Relaxed structures: WMoS2Se2

In WMoS2Se2, one Mo atom in 4 was replaced by Nb or Bi. All runs used one cell of 24 atoms, in which the atoms and the lattice relaxed.

Bi substituting for Mo in WMoS2Se2 (P-6m2), 1 in 4, relaxed in PBE+D3(BJ) (GPAW):
{"group": "P-6m2", "cell": {"a": 6.643, "c": 12.199}, "sites": [["Bi", "1b", 0, 0, 0.5], ["Mo", "3k", 0.5044, 0.0088, 0.5], ["S", "2h", "1/3", "2/3", 0.3787], ["S", "6n", 0.3658, 0.1829, 0.3695], ["Se", "2g", 0, 0, 0.1371], ["Se", "6n", 0.0002, 0.5001, 0.1366], ["W", "1c", "1/3", "2/3", 0], ["W", "3j", 0.3331, 0.1666, 0]]}
